Relaxed structures: Ga3Al3As5Sb

Biaxial strain was applied to Ga3Al3As5Sb in the (0001) plane. Positive strain is tensile. Indices refer to the conventional cell of the ordered crystal (P3m1). The atoms and the rest of the lattice relaxed, so that the only stress is the imposed one.

Ga3Al3As5Sb (P3m1), relaxed in PBEsol (our DFT code):
{"group": "P3m1", "cell": {"a": 4.064, "c": 19.899}, "sites": [["Al", "1a", 0, 0, 0.5017], ["Al", "1b", "1/3", "2/3", 0.6653], ["Al", "1c", "2/3", "1/3", 0.3384], ["As", "1a", 0, 0, 0.3781], ["As", "1a", 0, 0, 0.8683], ["As", "1b", "1/3", "2/3", 0.5416], ["As", "1c", "2/3", "1/3", 0.2147], ["As", "1c", "2/3", "1/3", 0.705], ["Ga", "1a", 0, 0, 0.9907], ["Ga", "1b", "1/3", "2/3", 0.1751], ["Ga", "1c", "2/3", "1/3", 0.8286], ["Sb", "1b", "1/3", "2/3", 0.0425]]}

Ga3Al3As5Sb (P3m1), relaxed in LDA (CP2K):
{"group": "P3m1", "cell": {"a": 4.035, "c": 19.745}, "sites": [["Al", "1a", 0, 0, 0.5016], ["Al", "1b", "1/3", "2/3", 0.6653], ["Al", "1c", "2/3", "1/3", 0.3382], ["As", "1a", 0, 0, 0.3779], ["As", "1a", 0, 0, 0.8686], ["As", "1b", "1/3", "2/3", 0.5416], ["As", "1c", "2/3", "1/3", 0.2147], ["As", "1c", "2/3", "1/3", 0.7049], ["Ga", "1a", 0, 0, 0.9912], ["Ga", "1b", "1/3", "2/3", 0.1748], ["Ga", "1c", "2/3", "1/3", 0.8287], ["Sb", "1b", "1/3", "2/3", 0.0423]]}

Ga3Al3As5Sb (P3m1), -2% biaxial strain in the (0001) plane, relaxed in PBEsol (our DFT code):
{"group": "P3m1", "cell": {"a": 3.982, "c": 20.112}, "sites": [["Al", "1a", 0, 0, 0.5011], ["Al", "1b", "1/3", "2/3", 0.6647], ["Al", "1c", "2/3", "1/3", 0.3376], ["As", "1a", 0, 0, 0.3789], ["As", "1a", 0, 0, 0.8689], ["As", "1b", "1/3", "2/3", 0.5425], ["As", "1c", "2/3", "1/3", 0.2153], ["As", "1c", "2/3", "1/3", 0.7059], ["Ga", "1a", 0, 0, 0.9896], ["Ga", "1b", "1/3", "2/3", 0.1743], ["Ga", "1c", "2/3", "1/3", 0.8279], ["Sb", "1b", "1/3", "2/3", 0.0433]]}

Ga3Al3As5Sb (P3m1), -2% biaxial strain in the (0001) plane, relaxed in r2SCAN (our DFT code):
{"group": "P3m1", "cell": {"a": 3.986, "c": 20.105}, "sites": [["Al", "1a", 0, 0, 0.5011], ["Al", "1b", "1/3", "2/3", 0.6648], ["Al", "1c", "2/3", "1/3", 0.3377], ["As", "1a", 0, 0, 0.3789], ["As", "1a", 0, 0, 0.869], ["As", "1b", "1/3", "2/3", 0.5425], ["As", "1c", "2/3", "1/3", 0.2155], ["As", "1c", "2/3", "1/3", 0.7058], ["Ga", "1a", 0, 0, 0.9901], ["Ga", "1b", "1/3", "2/3", 0.1738], ["Ga", "1c", "2/3", "1/3", 0.828], ["Sb", "1b", "1/3", "2/3", 0.0428]]}

Ga3Al3As5Sb (P3m1), -1% biaxial strain in the (0001) plane, relaxed in PBEsol (our DFT code):
{"group": "P3m1", "cell": {"a": 4.023, "c": 20.003}, "sites": [["Al", "1a", 0, 0, 0.5014], ["Al", "1b", "1/3", "2/3", 0.665], ["Al", "1c", "2/3", "1/3", 0.338], ["As", "1a", 0, 0, 0.3785], ["As", "1a", 0, 0, 0.8686], ["As", "1b", "1/3", "2/3", 0.5421], ["As", "1c", "2/3", "1/3", 0.215], ["As", "1c", "2/3", "1/3", 0.7055], ["Ga", "1a", 0, 0, 0.9902], ["Ga", "1b", "1/3", "2/3", 0.1747], ["Ga", "1c", "2/3", "1/3", 0.8283], ["Sb", "1b", "1/3", "2/3", 0.0429]]}

Ga3Al3As5Sb (P3m1), -1% biaxial strain in the (0001) plane, relaxed in r2SCAN (our DFT code):
{"group": "P3m1", "cell": {"a": 4.027, "c": 20.011}, "sites": [["Al", "1a", 0, 0, 0.5014], ["Al", "1b", "1/3", "2/3", 0.6651], ["Al", "1c", "2/3", "1/3", 0.3381], ["As", "1a", 0, 0, 0.3785], ["As", "1a", 0, 0, 0.8687], ["As", "1b", "1/3", "2/3", 0.5421], ["As", "1c", "2/3", "1/3", 0.2152], ["As", "1c", "2/3", "1/3", 0.7053], ["Ga", "1a", 0, 0, 0.9906], ["Ga", "1b", "1/3", "2/3", 0.1742], ["Ga", "1c", "2/3", "1/3", 0.8283], ["Sb", "1b", "1/3", "2/3", 0.0424]]}

Ga3Al3As5Sb (P3m1), +1% biaxial strain in the (0001) plane, relaxed in PBEsol (our DFT code):
{"group": "P3m1", "cell": {"a": 4.104, "c": 19.8}, "sites": [["Al", "1a", 0, 0, 0.502], ["Al", "1b", "1/3", "2/3", 0.6656], ["Al", "1c", "2/3", "1/3", 0.3387], ["As", "1a", 0, 0, 0.3777], ["As", "1a", 0, 0, 0.8681], ["As", "1b", "1/3", "2/3", 0.5412], ["As", "1c", "2/3", "1/3", 0.2145], ["As", "1c", "2/3", "1/3", 0.7046], ["Ga", "1a", 0, 0, 0.9913], ["Ga", "1b", "1/3", "2/3", 0.1755], ["Ga", "1c", "2/3", "1/3", 0.8289], ["Sb", "1b", "1/3", "2/3", 0.0421]]}

Ga3Al3As5Sb (P3m1), +1% biaxial strain in the (0001) plane, relaxed in r2SCAN (our DFT code):
{"group": "P3m1", "cell": {"a": 4.108, "c": 19.831}, "sites": [["Al", "1a", 0, 0, 0.502], ["Al", "1b", "1/3", "2/3", 0.6656], ["Al", "1c", "2/3", "1/3", 0.3388], ["As", "1a", 0, 0, 0.3778], ["As", "1a", 0, 0, 0.8683], ["As", "1b", "1/3", "2/3", 0.5413], ["As", "1c", "2/3", "1/3", 0.2147], ["As", "1c", "2/3", "1/3", 0.7045], ["Ga", "1a", 0, 0, 0.9917], ["Ga", "1b", "1/3", "2/3", 0.1748], ["Ga", "1c", "2/3", "1/3", 0.8288], ["Sb", "1b", "1/3", "2/3", 0.0416]]}

Ga3Al3As5Sb (P3m1), +2% biaxial strain in the (0001) plane, relaxed in PBEsol (our DFT code):
{"group": "P3m1", "cell": {"a": 4.145, "c": 19.705}, "sites": [["Al", "1a", 0, 0, 0.5023], ["Al", "1b", "1/3", "2/3", 0.6658], ["Al", "1c", "2/3", "1/3", 0.3391], ["As", "1a", 0, 0, 0.3773], ["As", "1a", 0, 0, 0.8679], ["As", "1b", "1/3", "2/3", 0.5408], ["As", "1c", "2/3", "1/3", 0.2142], ["As", "1c", "2/3", "1/3", 0.7042], ["Ga", "1a", 0, 0, 0.9918], ["Ga", "1b", "1/3", "2/3", 0.1758], ["Ga", "1c", "2/3", "1/3", 0.8292], ["Sb", "1b", "1/3", "2/3", 0.0417]]}

Ga3Al3As5Sb (P3m1), +2% biaxial strain in the (0001) plane, relaxed in r2SCAN (our DFT code):
{"group": "P3m1", "cell": {"a": 4.149, "c": 19.746}, "sites": [["Al", "1a", 0, 0, 0.5022], ["Al", "1b", "1/3", "2/3", 0.6658], ["Al", "1c", "2/3", "1/3", 0.3391], ["As", "1a", 0, 0, 0.3775], ["As", "1a", 0, 0, 0.8681], ["As", "1b", "1/3", "2/3", 0.541], ["As", "1c", "2/3", "1/3", 0.2145], ["As", "1c", "2/3", "1/3", 0.7042], ["Ga", "1a", 0, 0, 0.9922], ["Ga", "1b", "1/3", "2/3", 0.1751], ["Ga", "1c", "2/3", "1/3", 0.8291], ["Sb", "1b", "1/3", "2/3", 0.0412]]}

Ga3Al3As5Sb (P3m1), +2% biaxial strain in the (0001) plane, relaxed in LDA (CP2K):
{"group": "P3m1", "cell": {"a": 4.115, "c": 19.562}, "sites": [["Al", "1a", 0, 0, 0.5022], ["Al", "1b", "1/3", "2/3", 0.6659], ["Al", "1c", "2/3", "1/3", 0.3389], ["As", "1a", 0, 0, 0.3773], ["As", "1a", 0, 0, 0.8681], ["As", "1b", "1/3", "2/3", 0.5409], ["As", "1c", "2/3", "1/3", 0.2142], ["As", "1c", "2/3", "1/3", 0.7042], ["Ga", "1a", 0, 0, 0.9921], ["Ga", "1b", "1/3", "2/3", 0.1755], ["Ga", "1c", "2/3", "1/3", 0.8293], ["Sb", "1b", "1/3", "2/3", 0.0416]]}

Ga3Al3As5Sb (P3m1), +2% biaxial strain in the (0001) plane, other dimensions held, relaxed in PBEsol (our DFT code):
{"group": "P3m1", "cell": {"a": 4.145, "c": 19.899}, "sites": [["Al", "1a", 0, 0, 0.5021], ["Al", "1b", "1/3", "2/3", 0.6656], ["Al", "1c", "2/3", "1/3", 0.3388], ["As", "1a", 0, 0, 0.3776], ["As", "1a", 0, 0, 0.8681], ["As", "1b", "1/3", "2/3", 0.5411], ["As", "1c", "2/3", "1/3", 0.2144], ["As", "1c", "2/3", "1/3", 0.7045], ["Ga", "1a", 0, 0, 0.9915], ["Ga", "1b", "1/3", "2/3", 0.1755], ["Ga", "1c", "2/3", "1/3", 0.829], ["Sb", "1b", "1/3", "2/3", 0.0418]]}

Ga3Al3As5Sb (P3m1), +2% biaxial strain in the (0001) plane, other dimensions held, relaxed in r2SCAN (our DFT code):
{"group": "P3m1", "cell": {"a": 4.149, "c": 19.92}, "sites": [["Al", "1a", 0, 0, 0.5021], ["Al", "1b", "1/3", "2/3", 0.6656], ["Al", "1c", "2/3", "1/3", 0.3388], ["As", "1a", 0, 0, 0.3778], ["As", "1a", 0, 0, 0.8683], ["As", "1b", "1/3", "2/3", 0.5413], ["As", "1c", "2/3", "1/3", 0.2147], ["As", "1c", "2/3", "1/3", 0.7044], ["Ga", "1a", 0, 0, 0.9919], ["Ga", "1b", "1/3", "2/3", 0.1749], ["Ga", "1c", "2/3", "1/3", 0.8289], ["Sb", "1b", "1/3", "2/3", 0.0413]]}
